Crystal record: SrMgAuSiGe (C2221)

This crystal was built from SrMgAuSi2 (I-4m2) by replacing 50% of the Si by Ge in an ordered pattern.

We optimised the atoms and lattice with plane-wave r2SCAN in our DFT code, keeping the symmetry. For comparison we relaxed it with the hybrid HSE06 (our DFT code), PBEsol (our DFT code) and the hybrid HSE12+SOC (our DFT code).

Computing times, on virtual CPUs of a shared AMD EPYC server
Method | k-points | One run
r2SCAN (our DFT code) | 6×6×6 | 1.9 min on 1 CPU
r2SCAN (VASP) | 6×6×6 | not given
PBEsol (our DFT code) | 6×6×6 | 70 s on 1 CPU
r2SCAN+SOC (our DFT code) | 6×6×6 | 1.9 min on 2 CPUs
HSE06 (our DFT code) | 6×6×6 | 61 s on 8 CPUs
HSE12+SOC (our DFT code) | 6×6×6 | 5.1 min on 16 CPUs
One run is the wall time to compute the 10-atom cell from scratch, at fixed geometry with those k-points, plus any analysis of its bands, orbitals and charges, which differs between methods.

HSE06 tends to make a metal's bands too wide and its moments too large, so a GGA is often nearer to measurement. HSE12+SOC tends to make a metal's bands too wide and its moments too large, so a GGA is often nearer to measurement. HSE12 is a refit of the screened hybrid HSE06, with more exact exchange. The density of states is a broadened average over interpolated bands, and can be 20% or more from the value at the Fermi level itself.

data_SrMgAuSiGe
_symmetry_space_group_name_H-M 'C2221'
_symmetry_Int_Tables_number 20
_cell_length_a 6.181
_cell_length_b 11.055
_cell_length_c 6.171
_cell_angle_alpha 90
_cell_angle_beta 90
_cell_angle_gamma 90
loop_
_atom_site_label
_atom_site_fract_x
_atom_site_fract_y
_atom_site_fract_z
Mg1 0.7448 0 0
Ge1 0 0.3568 0.25
Si1 0 0.1375 0.25
Sr1 0 0.25 0.75
Au1 0.2266 0 0

Formation energy (eV/atom): r2SCAN gives −0.559, HSE06 gives −0.510, PBEsol gives −0.550
Volume per atom (Å³): r2SCAN gives 21.09, HSE06 gives 21.12, PBEsol gives 20.60, HSE12+SOC gives 20.94
Bulk modulus (GPa): HSE06 gives 67, PBEsol gives 69
Density of states within 0.4 eV of E_F (states/eV per atom): r2SCAN gives 0.23, HSE06 gives 0.20, PBEsol gives 0.24, HSE12+SOC gives 0.19
Shear modulus (GPa): HSE06 gives 45, PBEsol gives 43
Debye temperature from elasticity (K): HSE06 gives 314, PBEsol gives 307

It has no band gap in r2SCAN. It has none in HSE06 or HSE12+SOC either.

At 0 K, r2SCAN finds no imaginary vibration at the zone centre.